Trigonal CdAl4As4S from first principles

This crystal was modelled from CdGa4As4S (R3m) by replacing Ga by Al.

The geometry is from r2SCAN (VASP, 450 eV cutoff) under symmetry constraints. Values from PBEsol (VASP) and the machine-learned potential PET-OMat-S follow a separate relaxation.

Computing times, on virtual CPUs of a shared Intel Xeon server
Method | k-points | One run
r2SCAN (VASP) | 7×7×7 | 5.3 min on 1 CPU
PBEsol (VASP) | 7×7×7 | 2.5 min on 1 CPU
SCAN (VASP) | 7×7×7 | 20 min on 1 CPU
PET-OMat-S | n/a | under 1 s on 1 CPU
One run is the wall time to compute the 10-atom cell from scratch, at fixed geometry with those k-points, plus any analysis of its bands, orbitals and charges, which differs between methods.

The formation energy's elemental references include the S8 molecule.

Property | r2SCAN | PBEsol | PET-OMat-S
Band gap (eV) | 1.96 | 1.44 | n/a
Formation energy (eV/atom) | −0.679 | −0.486 | −0.525
Volume per atom (Å³) | 23.26 | 23.21 | 23.96
Bulk modulus (GPa) | n/a | n/a | 63
Harmonic-mean electron mass (m_e) | 0.342 | n/a | n/a
Harmonic-mean hole mass (m_e) | 0.33 | 0.28 | n/a

In r2SCAN the valence edge is mainly As p. Local-orbital LDA in the program SIESTA disagrees on the harmonic-mean electron mass, giving 0.120 m_e.

At 0 K, PBEsol finds no imaginary vibration at the zone centre.

The crystal is trigonal (R3m). Its primitive cell in fractional coordinates:
a, b, c = 4.028, 4.028, 16.718 Å; α, β, γ = 96.92°, 90°, 60°
S 0.6446 0.7107 0.0661
Al 0.4016 0.1969 0.7953
Al 0.8008 0.3984 0.5976
Al 0.2 0.6 0.4
Al 0.599 0.802 0.203
As 0.0523 0.8953 0.843
As 0.4513 0.0975 0.6462
As 0.8505 0.2991 0.4486
As 0.2497 0.5007 0.251
Cd 0.0003 0.9994 0.9991

Cd has 1 As at 2.58 and 3 S at 2.58 Å.